LaCoCu2 (R3m)

This crystal was built from LaNiCu2 (R3m) by replacing Ni by Co.

How was it computed?
The geometry is from r2SCAN (our DFT code, 500 eV cutoff) under symmetry constraints. Values from the hybrid HSE06 (our DFT code), PBEsol (our DFT code) and the machine-learned potential PET-OMat-S follow a separate relaxation.

Computing times, on virtual CPUs of a shared AMD EPYC server
Method | k-points | One run
r2SCAN (our DFT code) | 11×11×11 | 63 s on 1 CPU
PBEsol (our DFT code) | 11×11×11 | 42 s on 1 CPU
r2SCAN+rVV10 (our DFT code) | 11×11×11 | 54 s on 1 CPU
HSE06 (our DFT code) | 9×9×9 | 66 s on 6 CPUs
PET-OMat-S | n/a | under 1 s on 1 CPU
One run is the wall time to compute the 4-atom cell from scratch, at fixed geometry with those k-points, plus any analysis of its bands, orbitals and charges, which differs between methods.

The properties listed below are for a state with no moment on Co. HSE06 tends to make a metal's bands too wide and its moments too large, so a GGA is often nearer to measurement. The density of states is a broadened average over interpolated bands, and can be 20% or more from the value at the Fermi level itself.

What does the calculation predict?
Property | Method and value
Formation energy (eV/atom) | r2SCAN gives 0.024, HSE06 gives 0.174, PBEsol gives −0.030, PET-OMat-S gives −0.072
Volume per atom (Å³) | r2SCAN gives 17.99, HSE06 gives 18.08, PBEsol gives 17.43, PET-OMat-S gives 18.19
Bulk modulus (GPa) | PBEsol gives 86, PET-OMat-S gives 76
Density of states at E_F (states/eV per atom) | r2SCAN gives 0.83, HSE06 gives 0.60, PBEsol gives 0.88
Shear modulus (GPa) | PBEsol gives 30, PET-OMat-S gives 25
Highest phonon at Γ (cm⁻¹) | r2SCAN gives 245, HSE06 gives 239, PBEsol gives 258, PET-OMat-S gives 240

It has no band gap in r2SCAN, and the states at the Fermi level are mainly Co d and La d. It has none in HSE06 either. TM in the program VASP has no result, as its relaxation didn't settle in 14 steps.

What is known of its stability?
At 0 K, r2SCAN finds no imaginary vibration at the zone centre. In r2SCAN it is unstable against its elements.

Where are the atoms?
The crystal is trigonal (R3m). Its primitive cell in fractional coordinates:
a, b, c = 4.196, 4.196, 5.307 Å; α, β, γ = 90°, 113.29°, 120°
Co 0.6356 0.8178 0.4534
Cu 0.982 0.491 0.473
Cu 0.3796 0.1898 0.5693
La 0.9879 0.9939 0.9818